Relaxed structures: SnSi2CGe2

In SnSi2CGe2, every Si atom was replaced by Ti, Ta or Pb. Each began in the structure of SnSi2CGe2, and the atoms and the lattice relaxed within its symmetry.

SnSi2CGe2 (P3m1), unstable to distortion according to a learned potential, relaxed in rev-vdW-DF2 (Quantum ESPRESSO):
{"group": "P3m1", "cell": {"a": 3.213, "c": 12.346}, "sites": [["C", "1b", "1/3", "2/3", 0.3747], ["Ge", "1a", 0, 0, 0.8165], ["Ge", "1c", "2/3", "1/3", 0.1372], ["Si", "1a", 0, 0, 0.0144], ["Si", "1c", "2/3", "1/3", 0.3387], ["Sn", "1b", "1/3", "2/3", 0.5686]]}
